Relaxed structures: Li2NbVS4

In Li2NbVS4, a fraction x of the Nb atoms was replaced by Ta. Every composition used one cell of 16 atoms with 2 of these sites, and the atoms and the lattice relaxed.

Li2NbVS4 (Amm2), relaxed in r2SCAN (VASP):
{"group": "Amm2", "cell": {"a": 12.739, "b": 3.312, "c": 5.734}, "sites": [["Li", "4c", 0.2545, 0, 0.9995], ["Nb", "2a", 0, 0, 0], ["S", "4c", 0.1247, 0, 0.6666], ["S", "4c", 0.3863, 0, 0.3337], ["V", "2b", 0.5, 0, 0.0004]]}

Li2NbVS4 (started in Amm2), relaxed in PBEsol (VASP) (doubtful: it relaxed to a cell whose proportions differ from the given one's by over 8%):
{"group": "P-6m2", "cell": {"a": 3.268, "c": 12.693}, "sites": [["Li", "2g", 0, 0, 0.2546], ["Nb", "1a", 0, 0, 0], ["S", "2h", "1/3", "2/3", 0.1248], ["S", "2i", "2/3", "1/3", 0.3866], ["V", "1b", 0, 0, 0.5]]}

Li4TaNbV2S8 (Imm2), relaxed in PBEsol (VASP) (doubtful: it relaxed to a cell whose proportions differ from the given one's by over 8%):
{"group": "Imm2", "cell": {"a": 3.265, "b": 25.404, "c": 5.656}, "sites": [["Li", "4d", 0, 0.1274, 0.9996], ["Li", "4d", 0, 0.3727, 0.0004], ["Nb", "2b", 0, 0.5, 0.0009], ["S", "4d", 0, 0.0625, 0.6673], ["S", "4d", 0, 0.1933, 0.3333], ["S", "4d", 0, 0.3067, 0.3333], ["S", "4d", 0, 0.4377, 0.666], ["Ta", "2a", 0, 0, 0.999], ["V", "4d", 0, 0.25, 0]]}

Li2TaVS4 (Amm2), relaxed in r2SCAN (VASP):
{"group": "Amm2", "cell": {"a": 12.754, "b": 3.303, "c": 5.718}, "sites": [["Li", "4c", 0.2543, 0, 0.9994], ["S", "4c", 0.1246, 0, 0.6666], ["S", "4c", 0.3863, 0, 0.3337], ["Ta", "2a", 0, 0, 0], ["V", "2b", 0.5, 0, 0.0004]]}

Li2TaVS4 (started in Amm2), relaxed in PBEsol (VASP) (doubtful: it relaxed to a cell whose proportions differ from the given one's by over 8%):
{"group": "P-6m2", "cell": {"a": 3.262, "c": 12.713}, "sites": [["Li", "2g", 0, 0, 0.2547], ["S", "2h", "1/3", "2/3", 0.125], ["S", "2i", "2/3", "1/3", 0.3867], ["Ta", "1a", 0, 0, 0], ["V", "1b", 0, 0, 0.5]]}
